Tetragonal Sc2InSi2 from first principles

This crystal was built from Sc2AlSi2 (P4/mbm) by replacing Al by In.

Method
We optimised the atoms and lattice with plane-wave r2SCAN in VASP, keeping the symmetry. We then ran the hybrid HSE06 (VASP) on the result. For comparison we relaxed it with PBEsol (VASP) and the machine-learned potential SevenNet-l3i5.

Computing times, on virtual CPUs of a shared Intel Xeon server
Method | k-points | One run
r2SCAN (VASP) | 5×5×8 | 2.4 min on 2 CPUs
PBEsol (VASP) | 5×5×8 | 2.6 min on 1 CPU
HSE06 (VASP) | 6×6×8 | 41 min on 16 CPUs
SevenNet-l3i5 | n/a | under 1 s on 1 CPU
One run is the wall time to compute the 10-atom cell from scratch, at fixed geometry with those k-points, plus any analysis of its bands, orbitals and charges, which differs between methods. HSE06 (VASP) takes its exact exchange from every second k-point along each axis.

HSE06 tends to make a metal's bands too wide and its moments too large, so a GGA is often nearer to measurement. The density of states is a broadened average over interpolated bands, and can be 20% or more from the value at the Fermi level itself.

Structure
The crystal is tetragonal (P4/mbm). Its primitive cell in extended XYZ format, in Å:
10
Lattice="6.8913 0 0 0 6.8913 0 0 0 3.9433" pbc="T T T"
In 0 0 1.972
In 3.446 3.446 1.972
Si 2.624 6.07 1.972
Si 4.267 0.821 1.972
Si 0.821 2.624 1.972
Si 6.07 4.267 1.972
Sc 1.221 4.667 0
Sc 5.67 2.224 0
Sc 2.224 1.221 0
Sc 4.667 5.67 0

Stability
At 0 K, PBEsol finds no imaginary vibration at the zone centre.

Properties
Property | r2SCAN | HSE06 | PBEsol | SevenNet-l3i5
Formation energy (eV/atom) | −0.640 | n/a | −0.665 | −0.587
Volume per atom (Å³) | 18.73 | n/a | 18.22 | 19.07
Bulk modulus (GPa) | 94 | n/a | 96 | 89
Density of states within 0.4 eV of E_F (states/eV per atom) | 0.41 | 0.31 | 0.45 | n/a
Shear modulus (GPa) | 62 | n/a | 63 | 34
Debye temperature from elasticity (K) | 454 | n/a | 457 | 342

It has no band gap in r2SCAN, and the states at the Fermi level are mainly Sc d. It has none in HSE06 either.